Relaxed structures: ZnO

In ZnO, every Zn atom was replaced by Mg, Cu or Cd. Each began in the structure of ZnO, and the atoms and the lattice relaxed within its symmetry.

CuO (P42/mnm), unstable to distortion according to a learned potential, relaxed in LDA (VASP):
{"group": "P4_2/mnm", "cell": {"a": 5.528, "c": 2.943}, "sites": [["Cu", "4g", 0.1791, 0.1791, 0.5], ["O", "4f", 0.1719, 0.8281, 0.5]]}
